Relaxed structures: NaNCO

In NaNCO, every C atom was replaced by Si or Ge. Each began in the structure of NaNCO, and the atoms and the lattice relaxed within its symmetry.

NaNCO (R3m), relaxed in revPBE (GPAW):
{"group": "R3m", "cell": {"a": 3.814, "c": 15.328}, "sites": [["C", "3a", 0, 0, 0.9999], ["N", "3a", 0, 0, 0.9218], ["Na", "3a", 0, 0, 0.5083], ["O", "3a", 0, 0, 0.08]]}

NaNCO (R3m), relaxed in LAK (VASP):
{"group": "R3m", "cell": {"a": 3.505, "c": 15.011}, "sites": [["C", "3a", 0, 0, 0.9987], ["N", "3a", 0, 0, 0.0778], ["Na", "3a", 0, 0, 0.4966], ["O", "3a", 0, 0, 0.9169]]}

NaNCO (R3m), relaxed in PBE (CP2K):
{"group": "R3m", "cell": {"a": 3.717, "c": 15.166}, "sites": [["C", "3a", 0, 0, 0.001], ["N", "3a", 0, 0, 0.9222], ["Na", "3a", 0, 0, 0.5044], ["O", "3a", 0, 0, 0.0824]]}

NaNSiO (R3m), unstable to distortion according to a learned potential, relaxed in revPBE (GPAW):
{"group": "R3m", "cell": {"a": 3.845, "c": 17.712}, "sites": [["N", "3a", 0, 0, 0.9101], ["Na", "3a", 0, 0, 0.5105], ["O", "3a", 0, 0, 0.0891], ["Si", "3a", 0, 0, 0.0002]]}

NaNSiO (R3m), unstable to distortion according to a learned potential, relaxed in LAK (VASP):
{"group": "R3m", "cell": {"a": 3.654, "c": 17.078}, "sites": [["N", "3a", 0, 0, 0.9096], ["Na", "3a", 0, 0, 0.5072], ["O", "3a", 0, 0, 0.0919], ["Si", "3a", 0, 0, 0.0013]]}

NaNSiO (R3m), unstable to distortion according to a learned potential, relaxed in PBE (CP2K):
{"group": "R3m", "cell": {"a": 3.719, "c": 17.483}, "sites": [["N", "3a", 0, 0, 0.0891], ["Na", "3a", 0, 0, 0.4928], ["O", "3a", 0, 0, 0.9095], ["Si", "3a", 0, 0, 0.9986]]}

NaNGeO (R3m), unstable to distortion according to a learned potential, relaxed in revPBE (GPAW):
{"group": "R3m", "cell": {"a": 3.949, "c": 18.014}, "sites": [["Ge", "3a", 0, 0, 0.0003], ["N", "3a", 0, 0, 0.9063], ["Na", "3a", 0, 0, 0.5084], ["O", "3a", 0, 0, 0.095]]}

NaNGeO (R3m), unstable to distortion according to a learned potential, relaxed in LAK (VASP):
{"group": "R3m", "cell": {"a": 3.752, "c": 17.435}, "sites": [["Ge", "3a", 0, 0, 0.001], ["N", "3a", 0, 0, 0.9048], ["Na", "3a", 0, 0, 0.5057], ["O", "3a", 0, 0, 0.0985]]}

NaNGeO (R3m), unstable to distortion according to a learned potential, relaxed in PBE (CP2K):
{"group": "R3m", "cell": {"a": 3.829, "c": 17.765}, "sites": [["Ge", "3a", 0, 0, 0.0012], ["N", "3a", 0, 0, 0.9068], ["Na", "3a", 0, 0, 0.5056], ["O", "3a", 0, 0, 0.0964]]}
